Relaxed structures: Ni3AuCu2Sn2

A uniaxial stress strained Ni3AuCu2Sn2 along [001]. Positive strain is tensile. Indices refer to the conventional cell of the ordered crystal (Amm2). On the hexagonal axes of the simpler crystal in which Cu and Au aren't told apart, [001] is of the type <10-10>. The atoms and the rest of the lattice relaxed, so that the only stress is the imposed one.

Ni3AuCu2Sn2 (Amm2), relaxed in PBEsol (GPAW):
{"group": "Amm2", "cell": {"a": 4.273, "b": 5.597, "c": 9.327}, "sites": [["Au", "2b", 0.5, 0, 0.1612], ["Cu", "4e", 0.5, 0.225, 0.9169], ["Ni", "2a", 0, 0, 0.8365], ["Ni", "4d", 0, 0.2437, 0.5802], ["Sn", "2a", 0, 0, 0.3451], ["Sn", "2b", 0.5, 0, 0.663]]}

Ni3AuCu2Sn2 (Amm2), +1% uniaxial strain along [001], relaxed in r2SCAN (VASP):
{"group": "Amm2", "cell": {"a": 4.276, "b": 5.608, "c": 9.46}, "sites": [["Au", "2b", 0.5, 0, 0.1604], ["Cu", "4e", 0.5, 0.2238, 0.9181], ["Ni", "2a", 0, 0, 0.8359], ["Ni", "4d", 0, 0.2436, 0.5792], ["Sn", "2a", 0, 0, 0.345], ["Sn", "2b", 0.5, 0, 0.6641]]}

Ni3AuCu2Sn2 (Amm2), +1% uniaxial strain along [001], relaxed in PBEsol (GPAW):
{"group": "Amm2", "cell": {"a": 4.26, "b": 5.575, "c": 9.421}, "sites": [["Au", "2b", 0.5, 0, 0.1611], ["Cu", "4e", 0.5, 0.2252, 0.9178], ["Ni", "2a", 0, 0, 0.8359], ["Ni", "4d", 0, 0.2437, 0.5792], ["Sn", "2a", 0, 0, 0.345], ["Sn", "2b", 0.5, 0, 0.6641]]}

Ni3AuCu2Sn2 (Amm2), +2% uniaxial strain along [001], relaxed in r2SCAN (VASP):
{"group": "Amm2", "cell": {"a": 4.262, "b": 5.59, "c": 9.554}, "sites": [["Au", "2b", 0.5, 0, 0.1602], ["Cu", "4e", 0.5, 0.2237, 0.9189], ["Ni", "2a", 0, 0, 0.8354], ["Ni", "4d", 0, 0.2435, 0.5782], ["Sn", "2a", 0, 0, 0.345], ["Sn", "2b", 0.5, 0, 0.6651]]}

Ni3AuCu2Sn2 (Amm2), +2% uniaxial strain along [001], relaxed in PBEsol (GPAW):
{"group": "Amm2", "cell": {"a": 4.247, "b": 5.555, "c": 9.514}, "sites": [["Au", "2b", 0.5, 0, 0.161], ["Cu", "4e", 0.5, 0.2253, 0.9186], ["Ni", "2a", 0, 0, 0.8353], ["Ni", "4d", 0, 0.2437, 0.5782], ["Sn", "2a", 0, 0, 0.345], ["Sn", "2b", 0.5, 0, 0.6651]]}

Ni3AuCu2Sn2 (Amm2), +3% uniaxial strain along [001], relaxed in r2SCAN (VASP):
{"group": "Amm2", "cell": {"a": 4.247, "b": 5.573, "c": 9.647}, "sites": [["Au", "2b", 0.5, 0, 0.16], ["Cu", "4e", 0.5, 0.2237, 0.9198], ["Ni", "2a", 0, 0, 0.8351], ["Ni", "4d", 0, 0.2433, 0.5772], ["Sn", "2a", 0, 0, 0.3449], ["Sn", "2b", 0.5, 0, 0.6661]]}

Ni3AuCu2Sn2 (Amm2), +3% uniaxial strain along [001], relaxed in PBEsol (GPAW):
{"group": "Amm2", "cell": {"a": 4.233, "b": 5.537, "c": 9.607}, "sites": [["Au", "2b", 0.5, 0, 0.1608], ["Cu", "4e", 0.5, 0.2254, 0.9194], ["Ni", "2a", 0, 0, 0.835], ["Ni", "4d", 0, 0.2436, 0.5772], ["Sn", "2a", 0, 0, 0.3449], ["Sn", "2b", 0.5, 0, 0.6661]]}

Ni3AuCu2Sn2 (Amm2), +3% uniaxial strain along [001], other dimensions held, relaxed in r2SCAN (VASP):
{"group": "Amm2", "cell": {"a": 4.289, "b": 5.63, "c": 9.647}, "sites": [["Au", "2b", 0.5, 0, 0.16], ["Cu", "4e", 0.5, 0.2222, 0.9195], ["Ni", "2a", 0, 0, 0.8352], ["Ni", "4d", 0, 0.2424, 0.5777], ["Sn", "2a", 0, 0, 0.3449], ["Sn", "2b", 0.5, 0, 0.6655]]}

Ni3AuCu2Sn2 (Amm2), +3% uniaxial strain along [001], other dimensions held, relaxed in PBEsol (GPAW):
{"group": "Amm2", "cell": {"a": 4.273, "b": 5.597, "c": 9.607}, "sites": [["Au", "2b", 0.5, 0, 0.1608], ["Cu", "4e", 0.5, 0.2241, 0.9191], ["Ni", "2a", 0, 0, 0.8352], ["Ni", "4d", 0, 0.2429, 0.5777], ["Sn", "2a", 0, 0, 0.345], ["Sn", "2b", 0.5, 0, 0.6655]]}
